Monoclinic TiIrBr6 from first principles

TiIrBr6 was built from TiIrBr6 (C2; itself made from IrCl3 by substitution) by rearranging the Ti and Ir atoms into a pattern of space group C2/c.

How was it computed?
The geometry is from PBE+D3(BJ) (GPAW, 550 eV cutoff) under symmetry constraints. Single-point runs followed with the hybrid HSE06 (VASP). Values from the machine-learned potential PET-OMat-S+D3(BJ) follow a separate relaxation.

Computing times, on virtual CPUs of a shared server
Method | k-points | One run
PBE+D3(BJ) (GPAW) | 4×3×3 | 4.9 min on 8 CPUs
r2SCAN (Quantum ESPRESSO) | 4×3×3 | not given
HSE06 (VASP) | 2×2×2 | not given
PET-OMat-S+D3(BJ) | n/a | under 1 s on 1 CPU
One run is the wall time to compute the 16-atom cell from scratch, at fixed geometry with those k-points, plus any analysis of its bands, orbitals and charges, which differs between methods.

Spin-orbit coupling is left out of the properties listed below, though the crystal holds Ir. The formation energy's elemental references include the Br2 molecule. The spins were started parallel, and another order may lie lower.

What does the calculation predict?
Property | Method and value
Band gap (eV) | PBE+D3(BJ) gives 0.06, HSE06 gives 2.03
Formation energy (eV/atom) | PBE+D3(BJ) gives −0.960, PET-OMat-S+D3(BJ) gives −1.010
Spin moment per atom (μB) | PBE+D3(BJ) gives 0.12, HSE06 gives 0.12
Volume per atom (Å³) | PBE+D3(BJ) gives 26.46, PET-OMat-S+D3(BJ) gives 26.31

The PBE+D3(BJ) gap is so narrow that the bands may be crossed or inverted.

What is known of its stability?
At 0 K, PET-OMat-S+D3(BJ) finds it unstable, with imaginary vibration at the zone centre (down to 61i cm⁻¹).

Where are the atoms?
The crystal is monoclinic, C2/c (No. 15), with a = 12.456 Å, b = 10.898 Å, c = 6.329 Å, β = 99.7°. Its sites are Ti 4e (0, 0.0703, 3/4); Ir 4e (0, 0.5856, 1/4); Br 8f (0.1264, 0.0811, 0.122), 8f (0.1132, 0.4242, 0.115), 8f (0.1171, 0.2497, 0.631). Ti has 6 Br at 2.51 to 2.62 Å; Ir has 6 Br at 2.49 to 2.51 Å.